Relaxed structures: Mo3Ge

In Mo3Ge, a fraction x of the Ge atoms was replaced by Al. Every composition used one cell of 8 atoms with 2 of these sites, and the atoms and the lattice relaxed.

Mo3Ge (Pm-3n), relaxed in mBEEF (VASP):
{"group": "Pm-3n", "cell": {"a": 4.901}, "sites": [["Ge", "2a", 0, 0, 0], ["Mo", "6c", 0, 0.5, 0.25]]}

Mo6AlGe (Pm-3), relaxed in r2SCAN (VASP):
{"group": "Pm-3", "cell": {"a": 4.945}, "sites": [["Al", "1a", 0, 0, 0], ["Ge", "1b", 0.5, 0.5, 0.5], ["Mo", "6f", 0, 0.5, 0.2501]]}

Mo6AlGe (Pm-3), relaxed in PBEsol (Quantum ESPRESSO):
{"group": "Pm-3", "cell": {"a": 4.909}, "sites": [["Al", "1a", 0, 0, 0], ["Ge", "1b", 0.5, 0.5, 0.5], ["Mo", "6f", 0, 0.5, 0.2503]]}

Mo6AlGe (Pm-3), relaxed in LDA (GPAW):
{"group": "Pm-3", "cell": {"a": 4.877}, "sites": [["Al", "1a", 0, 0, 0], ["Ge", "1b", 0.5, 0.5, 0.5], ["Mo", "6f", 0, 0.5, 0.2503]]}

Mo6AlGe (Pm-3), relaxed in mBEEF (VASP):
{"group": "Pm-3", "cell": {"a": 4.91}, "sites": [["Al", "1a", 0, 0, 0], ["Ge", "1b", 0.5, 0.5, 0.5], ["Mo", "6f", 0, 0.5, 0.2503]]}
